Relaxed structures: V3WRu2

Films of V3WRu2 with (010) faces were cut to different thicknesses. Each has the bulk's composition, and bare surfaces. Indices refer to the conventional cell of the ordered crystal (Cmmm). On the cubic axes of the simpler crystal in which Ru and W aren't told apart, (010) is of the type {110}. The in-plane lattice was held at the bulk's, and all atoms relaxed.

V3WRu2 (Cmmm), relaxed in PBEsol:
{"group": "Cmmm", "cell": {"a": 4.236, "b": 12.718, "c": 5.997}, "sites": [["Ru", "2b", 0, 0.5, 0], ["Ru", "2c", 0, 0.5, 0.5], ["Ru", "4j", 0, 0.1658, 0.5], ["V", "4k", 0, 0, 0.2479], ["V", "8n", 0, 0.3325, 0.248], ["W", "4i", 0, 0.1655, 0]]}

V3WRu2 (Cmmm), relaxed in r2SCAN+SOC:
{"group": "Cmmm", "cell": {"a": 4.26, "b": 12.778, "c": 6.032}, "sites": [["Ru", "2b", 0, 0.5, 0], ["Ru", "2c", 0, 0.5, 0.5], ["Ru", "4j", 0, 0.1661, 0.5], ["V", "4k", 0, 0, 0.2487], ["V", "8n", 0, 0.3326, 0.2487], ["W", "4i", 0, 0.1657, 0]]}

The (010) surface of V3WRu2 (Cmmm), 6.4 Å film, relaxed in r2SCAN:
12
Lattice="6.0312 0 0 0 4.2616 0 0 0 17.2597" pbc="T T F"
W 0 2.131 6.54
V 1.515 0 6.565
V 4.516 0 6.565
Ru 3.016 2.131 6.639
Ru 0 0 8.63
Ru 3.016 0 8.63
V 1.475 2.131 8.63
V 4.557 2.131 8.63
Ru 3.016 2.131 10.621
V 1.515 0 10.695
V 4.516 0 10.695
W 0 2.131 10.719

The (010) surface of V3WRu2 (Cmmm), 6.4 Å film, relaxed in PBEsol:
12
Lattice="5.9969 0 0 0 4.2362 0 0 0 17.2597" pbc="T T F"
W 0 2.118 6.543
V 1.503 0 6.579
V 4.494 0 6.579
Ru 2.998 2.118 6.65
Ru 0 0 8.63
Ru 2.998 0 8.63
V 1.462 2.118 8.63
V 4.535 2.118 8.63
Ru 2.998 2.118 10.61
V 1.503 0 10.68
V 4.494 0 10.68
W 0 2.118 10.717

The (010) surface of V3WRu2 (Cmmm), 12.7 Å film, relaxed in r2SCAN:
24
Lattice="6.0312 0 0 0 4.2616 0 0 0 23.6156" pbc="T T F"
V 1.499 0 6.485
V 4.533 0 6.485
W 0 2.131 6.543
Ru 3.016 2.131 6.685
Ru 0 0 8.586
V 1.491 2.131 8.562
V 4.54 2.131 8.562
Ru 3.016 0 8.652
W 0 2.131 10.729
Ru 3.016 2.131 10.733
V 1.501 0 10.751
V 4.53 0 10.751
W 0 0 12.886
Ru 3.016 0 12.882
V 1.501 2.131 12.865
V 4.53 2.131 12.865
Ru 0 2.131 15.029
Ru 3.016 2.131 14.963
V 1.491 0 15.054
V 4.54 0 15.054
Ru 3.016 0 16.931
W 0 0 17.072
V 1.499 2.131 17.13
V 4.533 2.131 17.13

The (010) surface of V3WRu2 (Cmmm), 12.7 Å film, relaxed in PBEsol:
24
Lattice="5.9969 0 0 0 4.2362 0 0 0 23.6156" pbc="T T F"
V 1.489 0 6.528
V 4.508 0 6.528
W 0 2.118 6.557
Ru 2.998 2.118 6.706
Ru 0 0 8.602
V 1.48 2.118 8.585
V 4.517 2.118 8.585
Ru 2.998 0 8.671
W 0 2.118 10.731
Ru 2.998 2.118 10.735
V 1.489 0 10.76
V 4.508 0 10.76
W 0 0 12.884
Ru 2.998 0 12.881
V 1.489 2.118 12.855
V 4.508 2.118 12.855
Ru 2.998 2.118 14.944
V 1.48 0 15.031
V 4.517 0 15.031
Ru 0 2.118 15.013
Ru 2.998 0 16.91
W 0 0 17.058
V 1.489 2.118 17.087
V 4.508 2.118 17.087

The (010) surface of V3WRu2 (Cmmm), 19.1 Å film, relaxed in r2SCAN:
36
Lattice="6.0312 0 0 0 4.2616 0 0 0 29.9715" pbc="T T F"
V 1.499 0 6.464
V 4.532 0 6.464
W 0 2.131 6.534
Ru 3.016 2.131 6.669
V 1.491 2.131 8.543
V 4.54 2.131 8.543
Ru 0 0 8.576
Ru 3.016 0 8.641
V 1.498 0 10.73
V 4.533 0 10.73
W 0 2.131 10.717
Ru 3.016 2.131 10.727
V 1.501 2.131 12.843
V 4.53 2.131 12.843
W 0 0 12.871
Ru 3.016 0 12.871
V 1.5 0 14.986
V 4.532 0 14.986
Ru 0 2.131 14.986
Ru 3.016 2.131 14.986
W 0 0 17.101
Ru 3.016 0 17.101
V 1.501 2.131 17.129
V 4.53 2.131 17.129
V 1.498 0 19.241
V 4.533 0 19.241
Ru 3.016 2.131 19.245
W 0 2.131 19.255
Ru 3.016 0 21.331
Ru 0 0 21.396
V 1.491 2.131 21.429
V 4.54 2.131 21.429
Ru 3.016 2.131 23.303
W 0 2.131 23.437
V 1.499 0 23.508
V 4.532 0 23.508

The (010) surface of V3WRu2 (Cmmm), 19.1 Å film, relaxed in PBEsol:
36
Lattice="5.9969 0 0 0 4.2362 0 0 0 29.9715" pbc="T T F"
V 1.489 0 6.52
V 4.508 0 6.52
W 0 2.118 6.564
Ru 2.998 2.118 6.708
Ru 0 0 8.604
V 1.481 2.118 8.583
V 4.516 2.118 8.583
Ru 2.998 0 8.676
W 0 2.118 10.733
Ru 2.998 2.118 10.744
V 1.485 0 10.756
V 4.511 0 10.756
W 0 0 12.882
Ru 2.998 0 12.883
V 1.489 2.118 12.853
V 4.508 2.118 12.853
V 1.488 0 14.986
V 4.509 0 14.986
Ru 0 2.118 14.986
Ru 2.998 2.118 14.986
W 0 0 17.089
Ru 2.998 0 17.089
V 1.489 2.118 17.118
V 4.508 2.118 17.118
V 1.485 0 19.216
V 4.511 0 19.216
W 0 2.118 19.239
Ru 2.998 2.118 19.227
Ru 2.998 0 21.296
Ru 0 0 21.367
V 1.481 2.118 21.389
V 4.516 2.118 21.389
Ru 2.998 2.118 23.263
W 0 2.118 23.408
V 1.489 0 23.452
V 4.508 0 23.452

The (010) surface of V3WRu2 (Cmmm), 19.1 Å film, relaxed in r2SCAN+SOC:
36
Lattice="6.0327 0 0 0 4.2604 0 0 0 29.9715" pbc="T T F"
V 1.5 0 6.465
V 4.533 0 6.465
W 0 2.13 6.534
Ru 3.016 2.13 6.666
V 1.492 2.13 8.545
V 4.541 2.13 8.545
Ru 0 0 8.576
Ru 3.016 0 8.641
V 1.499 0 10.731
V 4.534 0 10.731
W 0 2.13 10.718
Ru 3.016 2.13 10.727
V 1.502 2.13 12.843
V 4.531 2.13 12.843
W 0 0 12.87
Ru 3.016 0 12.87
V 1.5 0 14.986
V 4.533 0 14.986
Ru 0 2.13 14.986
Ru 3.016 2.13 14.986
W 0 0 17.101
Ru 3.016 0 17.101
V 1.502 2.13 17.128
V 4.531 2.13 17.128
V 1.499 0 19.24
V 4.534 0 19.24
Ru 3.016 2.13 19.245
W 0 2.13 19.254
Ru 3.016 0 21.331
Ru 0 0 21.395
V 1.492 2.13 21.427
V 4.541 2.13 21.427
Ru 3.016 2.13 23.305
W 0 2.13 23.437
V 1.5 0 23.507
V 4.533 0 23.507
